Crystal record: Rb2ScAgCl6 (P4/mmm)

This crystal was derived from Cs2ScAgCl6 (Fm-3m) by rearranging the Sc and Ag atoms into a pattern of space group P4/mmm, then replacing Cs by Rb.

PBEsol: plane-wave DFT (VASP), gave the structure
HSEsol: hybrid DFT (VASP), at the PBEsol geometry
PET-OMat-S: machine-learned potential, relaxed for itself

Computing times, on virtual CPUs of a shared server
Method | k-points | One run
PBEsol (VASP) | 4×4×6 | 3.2 min on 1 CPU
HSEsol (VASP) | 2×2×3 | 3.5 min on 4 CPUs
PET-OMat-S | n/a | under 1 s on 1 CPU
One run is the wall time to compute the 10-atom cell from scratch, at fixed geometry with those k-points, plus any analysis of its bands, orbitals and charges, which differs between methods.

A machine-learned potential finds that this structure, once disturbed, distorts and gains at least 12 meV per atom. The HSEsol k-mesh misses a band edge, which was reached by a step of 0.25 eV along the PBEsol bands.

{"space_group": "P4/mmm (No. 123)", "abc_angstrom": [7.356, 7.356, 5.025], "angles": [90, 90, 90], "sites": [["Cl", "4j", 0.2658, 0.2658, 0], ["Cl", "1d", 0.5, 0.5, 0.5], ["Cl", "1b", 0, 0, 0.5], ["Sc", "1c", 0.5, 0.5, 0], ["Ag", "1a", 0, 0, 0], ["Rb", "2e", 0, 0.5, 0.5]]}

Sc has 6 Cl at 2.44 to 2.51 Å; Ag has 6 Cl at 2.51 to 2.76 Å.

Band gap (eV): PBEsol gives 1.69, HSEsol gives 3.14
Formation energy (eV/atom): PBEsol gives −1.781, PET-OMat-S gives −1.911
Volume per atom (Å³): PBEsol gives 27.19, PET-OMat-S gives 29.55
Bulk modulus (GPa): PET-OMat-S gives 21
Harmonic-mean hole mass (m_e): PBEsol gives 0.80

In PBEsol the gap is indirect; the valence edge is mainly Ag d and Cl p; the conduction edge is mainly Sc d.

At 0 K, PET-OMat-S finds it unstable, with imaginary vibration at the zone centre (down to 36i cm⁻¹).